Relaxed structures: In2Hf2O7

In In2Hf2O7, a fraction x of the Hf atoms was replaced by Si. Every composition used one cell of 11 atoms with 2 of these sites, and the atoms and the lattice relaxed.

In2Hf2O7 (C2/m), relaxed in vdW-DF3-opt1 (Quantum ESPRESSO):
{"group": "C2/m", "cell": {"a": 6.809, "b": 8.906, "c": 5.475, "beta": 99.39}, "sites": [["Hf", "4i", 0.2409, 0.5, 0.5923], ["In", "4g", 0, 0.3054, 0], ["O", "2c", 0, 0, 0.5], ["O", "4i", 0.0552, 0.5, 0.2616], ["O", "8j", 0.2354, 0.1861, 0.2098]]}

In2HfSiO7 (Cm), relaxed in r2SCAN (VASP):
{"group": "Cm", "cell": {"a": 6.605, "b": 8.819, "c": 5.207, "beta": 101.15}, "sites": [["Hf", "2a", 0.2418, 0.5, 0.5897], ["In", "4b", 0.4984, 0.196, 0.0089], ["O", "2a", 0.0231, 0, 0.5328], ["O", "2a", 0.1086, 0.5, 0.2156], ["O", "2a", 0.425, 0, 0.6648], ["O", "4b", 0.233, 0.1539, 0.2317], ["O", "4b", 0.2546, 0.315, 0.8018], ["Si", "2a", 0.2296, 0, 0.4122]]}

In2HfSiO7 (Cm), relaxed in vdW-DF3-opt1 (Quantum ESPRESSO):
{"group": "Cm", "cell": {"a": 6.626, "b": 8.736, "c": 5.218, "beta": 100.84}, "sites": [["Hf", "2a", 0.2402, 0.5, 0.5864], ["In", "4b", 0.4982, 0.198, 0.0085], ["O", "2a", 0.0237, 0, 0.536], ["O", "2a", 0.108, 0.5, 0.2119], ["O", "2a", 0.4264, 0, 0.6663], ["O", "4b", 0.2346, 0.1568, 0.2346], ["O", "4b", 0.2526, 0.3122, 0.7994], ["Si", "2a", 0.231, 0, 0.4146]]}

In2Si2O7 (C2/m), relaxed in r2SCAN (VASP):
{"group": "C2/m", "cell": {"a": 6.657, "b": 8.648, "c": 4.716, "beta": 102.8}, "sites": [["In", "4g", 0, 0.3078, 0], ["O", "2c", 0, 0, 0.5], ["O", "4i", 0.1104, 0.5, 0.2831], ["O", "8j", 0.2347, 0.1557, 0.2186], ["Si", "4i", 0.22, 0, 0.4102]]}

In2Si2O7 (C2/m), relaxed in vdW-DF3-opt1 (Quantum ESPRESSO):
{"group": "C2/m", "cell": {"a": 6.655, "b": 8.63, "c": 4.725, "beta": 102.7}, "sites": [["In", "4g", 0, 0.3067, 0], ["O", "2c", 0, 0, 0.5], ["O", "4i", 0.1078, 0.5, 0.2811], ["O", "8j", 0.2364, 0.1574, 0.2197], ["Si", "4i", 0.2219, 0, 0.4109]]}
